Relaxed structures: SiSb2Te4

The Si and Sb atoms of SiSb2Te4 were arranged in different patterns on the sites that they share. All patterns used one cell of 14 atoms with 6 of these sites, and the atoms and the lattice relaxed.

SiSb2Te4 (R-3m), R-3m order with 40% unlike pairs, relaxed in r2SCAN+rVV10 (VASP):
{"group": "R-3m", "cell": {"a": 4.225, "c": 41.292}, "sites": [["Sb", "6c", 0, 0, 0.4214], ["Si", "3a", 0, 0, 0], ["Te", "6c", 0, 0, 0.13], ["Te", "6c", 0, 0, 0.2946]]}

SiSb2Te4 (R-3m), R-3m order with 40% unlike pairs, relaxed in rev-vdW-DF2 (VASP):
{"group": "R-3m", "cell": {"a": 4.25, "c": 40.7}, "sites": [["Sb", "6c", 0, 0, 0.4229], ["Si", "3a", 0, 0, 0], ["Te", "6c", 0, 0, 0.1326], ["Te", "6c", 0, 0, 0.294]]}

SiSb2Te4 (R3m), R3m order with 30% unlike pairs, relaxed in rev-vdW-DF2 (VASP):
{"group": "R3m", "cell": {"a": 4.24, "c": 81.84}, "sites": [["Sb", "3a", 0, 0, 0.213], ["Sb", "3a", 0, 0, 0.2897], ["Sb", "3a", 0, 0, 0.4968], ["Sb", "3a", 0, 0, 0.7123], ["Si", "3a", 0, 0, 0.001], ["Si", "3a", 0, 0, 0.7848], ["Te", "3a", 0, 0, 0.067], ["Te", "3a", 0, 0, 0.1417], ["Te", "3a", 0, 0, 0.3537], ["Te", "3a", 0, 0, 0.4347], ["Te", "3a", 0, 0, 0.5678], ["Te", "3a", 0, 0, 0.6479], ["Te", "3a", 0, 0, 0.8547], ["Te", "3a", 0, 0, 0.9348]]}

SiSb2Te4 (R-3m), R-3m order with 20% unlike pairs, relaxed in rev-vdW-DF2 (VASP):
{"group": "R-3m", "cell": {"a": 4.242, "c": 80.654}, "sites": [["Sb", "3a", 0, 0, 0], ["Sb", "3b", 0, 0, 0.5], ["Sb", "6c", 0, 0, 0.2172], ["Si", "6c", 0, 0, 0.2875], ["Te", "6c", 0, 0, 0.0636], ["Te", "6c", 0, 0, 0.1433], ["Te", "6c", 0, 0, 0.3568], ["Te", "6c", 0, 0, 0.428]]}

SiSb2Te4 (R3m), R3m order with 10% unlike pairs, relaxed in r2SCAN+rVV10 (VASP):
{"group": "R3m", "cell": {"a": 4.224, "c": 80.732}, "sites": [["Sb", "3a", 0, 0, 0.2162], ["Sb", "3a", 0, 0, 0.2913], ["Sb", "3a", 0, 0, 0.4992], ["Sb", "3a", 0, 0, 0.7826], ["Si", "3a", 0, 0, 0.0032], ["Si", "3a", 0, 0, 0.7111], ["Te", "3a", 0, 0, 0.0616], ["Te", "3a", 0, 0, 0.1425], ["Te", "3a", 0, 0, 0.3545], ["Te", "3a", 0, 0, 0.4281], ["Te", "3a", 0, 0, 0.5708], ["Te", "3a", 0, 0, 0.6482], ["Te", "3a", 0, 0, 0.8555], ["Te", "3a", 0, 0, 0.9353]]}

SiSb2Te4 (R3m), R3m order with 10% unlike pairs, relaxed in rev-vdW-DF2 (VASP):
{"group": "R3m", "cell": {"a": 4.244, "c": 80.535}, "sites": [["Sb", "3a", 0, 0, 0.2184], ["Sb", "3a", 0, 0, 0.5011], ["Sb", "3a", 0, 0, 0.7087], ["Sb", "3a", 0, 0, 0.7838], ["Si", "3a", 0, 0, 0.2885], ["Si", "3a", 0, 0, 0.9965], ["Te", "3a", 0, 0, 0.0648], ["Te", "3a", 0, 0, 0.1444], ["Te", "3a", 0, 0, 0.3514], ["Te", "3a", 0, 0, 0.4288], ["Te", "3a", 0, 0, 0.5732], ["Te", "3a", 0, 0, 0.6449], ["Te", "3a", 0, 0, 0.8579], ["Te", "3a", 0, 0, 0.9377]]}
